Relaxed structures: LaSi2

Shear strain was applied to LaSi2 between [110] and [001]. The strain is the decrease of the right angle between them, in hundredths of a radian. Only the atoms relaxed in the strained cells.

LaSi2 (I41/amd), +2.25% shear strain between [110] and [001], relaxed in r2SCAN (VASP):
{"group": "C2/c", "cell": {"a": 6.182, "b": 6.182, "c": 7.447, "beta": 113.23}, "sites": [["La", "4e", 0, 0.3765, 0.25], ["Si", "8f", 0.0861, 0.1245, 0.9204]]}

LaSi2 (I41/amd), +2.25% shear strain between [110] and [001], relaxed in PBE (VASP):
{"group": "C2/c", "cell": {"a": 6.142, "b": 6.142, "c": 7.503, "beta": 112.87}, "sites": [["La", "4e", 0, 0.3767, 0.25], ["Si", "8f", 0.0862, 0.1245, 0.9203]]}

LaSi2 (I41/amd), +4.5% shear strain between [110] and [001], relaxed in r2SCAN (VASP):
{"group": "C2/c", "cell": {"a": 6.183, "b": 6.182, "c": 7.384, "beta": 112.15}, "sites": [["La", "4e", 0, 0.378, 0.25], ["Si", "8f", 0.0868, 0.1241, 0.9204]]}

LaSi2 (I41/amd), +4.5% shear strain between [110] and [001], relaxed in PBE (VASP):
{"group": "C2/c", "cell": {"a": 6.144, "b": 6.142, "c": 7.441, "beta": 111.78}, "sites": [["La", "4e", 0, 0.3782, 0.25], ["Si", "8f", 0.0872, 0.1241, 0.9202]]}

LaSi2 (I41/amd), +6.75% shear strain between [110] and [001], relaxed in r2SCAN (VASP):
{"group": "C2/c", "cell": {"a": 6.185, "b": 6.182, "c": 7.322, "beta": 111.06}, "sites": [["La", "4e", 0, 0.3796, 0.25], ["Si", "8f", 0.0877, 0.1235, 0.9202]]}

LaSi2 (I41/amd), +6.75% shear strain between [110] and [001], relaxed in PBE (VASP):
{"group": "C2/c", "cell": {"a": 6.146, "b": 6.142, "c": 7.379, "beta": 110.68}, "sites": [["La", "4e", 0, 0.3798, 0.25], ["Si", "8f", 0.0882, 0.1236, 0.92]]}
